Ta4SiC2Sb (P-6m2)

This crystal was built from Ti4SiC2Sb (P-6m2) by replacing Ti by Ta.

How was it computed?
We optimised the atoms and lattice with plane-wave r2SCAN in our DFT code, keeping the symmetry. For comparison we relaxed it with PBEsol (our DFT code).

Computing times, on virtual CPUs of a shared AMD EPYC server
Method | k-points | One run
r2SCAN (our DFT code) | 14×14×3 | 61 s on 1 CPU
PBEsol (our DFT code) | 14×14×3 | 37 s on 1 CPU
rSCAN (GPAW) | 14×14×3 | not given
MVS (VASP) | 14×14×3 | not given
HSE06 (our DFT code) | 11×11×3 | 34 s on 6 CPUs
One run is the wall time to compute the 8-atom cell from scratch, at fixed geometry with those k-points, plus any analysis of its bands, orbitals and charges, which differs between methods.

The formation energy's elemental references include diamond-cubic C. The resistivity is only the part that phonons cause in a perfect, ordered crystal, by the Boltzmann equation with harmonic phonons and no thermal expansion. In tests, half of 74 compounds measured 1.1 to 2 times r2SCAN's value, or 1.2 to 2.1 times PBEsol's, in part from their defects. A quarter measured more, carbides often several times as much, and a few about a third less than was computed. Spin-orbit coupling is left out, and can matter with Ta: in tests with Ta, W, Re, Ir and Pt, leaving it out put the resistivity 4 to 36% low. The mean over directions is the inverse of the mean conductivity, and is near a polycrystal's value.

What does the calculation predict?
Property | Method and value
Formation energy (eV/atom) | r2SCAN gives −0.467, PBEsol gives −0.484
Volume per atom (Å³) | r2SCAN gives 14.73, PBEsol gives 14.48
Resistivity from phonons at 300 K (mean over directions), in μΩ cm | r2SCAN gives 37.6, PBEsol gives 34.8
Bulk modulus (GPa) | PBEsol gives 217

It has no band gap in r2SCAN, and the states at the Fermi level are mainly Ta d. It has none in HSE06 either.

What is known of its stability?
At 0 K, r2SCAN finds no imaginary vibration in a supercell of 400 atoms.

Where are the atoms?
The crystal is hexagonal (P-6m2). Its primitive cell in extended XYZ format, in Å:
8
Lattice="3.3053 0 0 -1.6527 2.8625 0 0 0 12.4514" pbc="T T T"
C 1.653 0.954 2.981
C 1.653 0.954 9.471
Si 0 0 0
Ta 0 0 4.082
Ta 0 0 8.369
Ta 0 1.908 1.812
Ta 0 1.908 10.639
Sb 0 1.908 6.226